Relaxed structures: LaYO3

A uniaxial stress strained LaYO3 along [0001]. Positive strain is tensile. Indices refer to the conventional cell of the ordered crystal (P-3m1). The atoms and the rest of the lattice relaxed, so that the only stress is the imposed one.

LaYO3 (P-3m1), -1% uniaxial strain along [0001], relaxed in r2SCAN (VASP):
{"group": "P-3m1", "cell": {"a": 3.808, "c": 11.865}, "sites": [["La", "2d", "1/3", "2/3", 0.3648], ["O", "2c", 0, 0, 0.2358], ["O", "2d", "1/3", "2/3", 0.072], ["O", "2d", "1/3", "2/3", 0.5754], ["Y", "2d", "1/3", "2/3", 0.8824]]}

LaYO3 (P-3m1), -1% uniaxial strain along [0001], relaxed in PBEsol (VASP):
{"group": "P-3m1", "cell": {"a": 3.786, "c": 11.706}, "sites": [["La", "2d", "1/3", "2/3", 0.3646], ["O", "2c", 0, 0, 0.2363], ["O", "2d", "1/3", "2/3", 0.0724], ["O", "2d", "1/3", "2/3", 0.575], ["Y", "2d", "1/3", "2/3", 0.8819]]}

LaYO3 (P-3m1), +1% uniaxial strain along [0001], relaxed in r2SCAN (VASP):
{"group": "P-3m1", "cell": {"a": 3.789, "c": 12.104}, "sites": [["La", "2d", "1/3", "2/3", 0.3652], ["O", "2c", 0, 0, 0.2357], ["O", "2d", "1/3", "2/3", 0.0708], ["O", "2d", "1/3", "2/3", 0.5747], ["Y", "2d", "1/3", "2/3", 0.8831]]}

LaYO3 (P-3m1), +1% uniaxial strain along [0001], relaxed in PBEsol (VASP):
{"group": "P-3m1", "cell": {"a": 3.767, "c": 11.943}, "sites": [["La", "2d", "1/3", "2/3", 0.3652], ["O", "2c", 0, 0, 0.2363], ["O", "2d", "1/3", "2/3", 0.0711], ["O", "2d", "1/3", "2/3", 0.5742], ["Y", "2d", "1/3", "2/3", 0.8826]]}

LaYO3 (P-3m1), +2% uniaxial strain along [0001], relaxed in r2SCAN (VASP):
{"group": "P-3m1", "cell": {"a": 3.78, "c": 12.224}, "sites": [["La", "2d", "1/3", "2/3", 0.3653], ["O", "2c", 0, 0, 0.2356], ["O", "2d", "1/3", "2/3", 0.0703], ["O", "2d", "1/3", "2/3", 0.5745], ["Y", "2d", "1/3", "2/3", 0.8834]]}

LaYO3 (P-3m1), +2% uniaxial strain along [0001], relaxed in PBEsol (VASP):
{"group": "P-3m1", "cell": {"a": 3.758, "c": 12.061}, "sites": [["La", "2d", "1/3", "2/3", 0.3653], ["O", "2c", 0, 0, 0.2363], ["O", "2d", "1/3", "2/3", 0.0706], ["O", "2d", "1/3", "2/3", 0.5739], ["Y", "2d", "1/3", "2/3", 0.8829]]}

LaYO3 (P-3m1), +2% uniaxial strain along [0001], other dimensions held, relaxed in r2SCAN (VASP):
{"group": "P-3m1", "cell": {"a": 3.798, "c": 12.224}, "sites": [["La", "2d", "1/3", "2/3", 0.3653], ["O", "2c", 0, 0, 0.2354], ["O", "2d", "1/3", "2/3", 0.0702], ["O", "2d", "1/3", "2/3", 0.5751], ["Y", "2d", "1/3", "2/3", 0.8837]]}

LaYO3 (P-3m1), +2% uniaxial strain along [0001], other dimensions held, relaxed in PBEsol (VASP):
{"group": "P-3m1", "cell": {"a": 3.776, "c": 12.061}, "sites": [["La", "2d", "1/3", "2/3", 0.3655], ["O", "2c", 0, 0, 0.2363], ["O", "2d", "1/3", "2/3", 0.0706], ["O", "2d", "1/3", "2/3", 0.5742], ["Y", "2d", "1/3", "2/3", 0.8831]]}
